Trigonal Cr3AuZn2 from first principles

This crystal was modelled from Mn3AuZn2 (P-3m1; itself made from MnZn by substitution) by replacing Mn by Cr.

Structure relaxed by PBEsol in the program GPAW. Also run on that structure: all-electron LDA (FLEUR).

Computing times, on virtual CPUs of a shared server
Method | k-points | One run
PBEsol (GPAW) | 10×10×7 | 3.8 min on 8 CPUs
LDA (FLEUR) | 10×10×7 | not given
One run is the wall time to compute the 6-atom cell from scratch, at fixed geometry with those k-points, plus any analysis of its bands, orbitals and charges, which differs between methods.

The density of states is a broadened average over interpolated bands, and can be 20% or more from the value at the Fermi level itself. The spins were started parallel, and another order may lie lower.

The crystal is trigonal (P-3m1). Its primitive cell in JSON:
{"lattice_angstrom": [[4.3589, 0.0, 0.0], [-2.1794, 3.7749, 0.0], [0.0, 0.0, 5.3452]], "species": ["Cr", "Cr", "Cr", "Zn", "Zn", "Au"], "fractional": [[0.0, 0.0, 0.0], [0.6667, 0.3333, 0.3222], [0.3333, 0.6667, 0.6778], [0.6667, 0.3333, 0.8326], [0.3333, 0.6667, 0.1674], [0.0, 0.0, 0.5]]}

Method | Spin moment per atom (μB) | Volume per atom (Å³) | Density of states at E_F (states/eV per atom)
PBEsol | 1.72 | 14.66 | 0.87
LDA | 1.56 | n/a | 1.15

It has no band gap in PBEsol, and the states at the Fermi level are mainly Cr d. The machine-learned potential SevenNet-l3i5 has no result, as it relaxes the crystal to another structure.